FeIrP (Amm2)

This crystal was derived from FeCoP (Amm2; itself made from Fe2P by substitution) by replacing Co by Ir.

How was it computed?
Structure relaxed by PBE in the program VASP. Also run on that structure: TPSS (Quantum ESPRESSO). Relaxed separately: the machine-learned potential MACE-MPA-0.

Computing times, on virtual CPUs of a shared server
Method | k-points | One run
PBE (VASP) | 9×6×6 | not given
TPSS (Quantum ESPRESSO) | 9×6×6 | 28 min on 16 CPUs
MACE-MPA-0 | n/a | under 1 s on 1 CPU
One run is the wall time to compute the 9-atom cell from scratch, at fixed geometry with those k-points, plus any analysis of its bands, orbitals and charges, which differs between methods.

The density of states is a broadened average over interpolated bands, and can be 20% or more from the value at the Fermi level itself. The formation energy's elemental references include orthorhombic P. The spins were started parallel, and another order may lie lower.

Where are the atoms?
The crystal is orthorhombic (Amm2). Its primitive cell in extended XYZ format, in Å:
9
Lattice="3.6674 0 0 0 5.2598 2.9921 0 -5.2598 2.9921" pbc="T T T"
P 0 1.648 3.056
P 0 -1.648 3.056
P 1.834 0 5.873
Fe 1.834 1.982 4.768
Fe 1.834 -1.982 4.768
Fe 0 0 4.447
Ir 1.834 0 2.408
Ir 0 -3.799 3.764
Ir 0 3.799 3.764

What does the calculation predict?
Property | Method and value
Formation energy (eV/atom) | PBE gives −0.351, MACE-MPA-0 gives −0.366
Spin moment per atom (μB) | PBE gives 0.69, TPSS gives 0.69
Volume per atom (Å³) | PBE gives 12.83, MACE-MPA-0 gives 12.80
Density of states at E_F (states/eV per atom) | PBE gives 0.39, TPSS gives 0.25

It has no band gap in PBE, and the states at the Fermi level are mainly Fe d and Ir d. LDA in the program GPAW has no result, as it didn't converge within the allowed steps.

What is known of its stability?
At 0 K, MACE-MPA-0 finds almost no stiffness against one strain.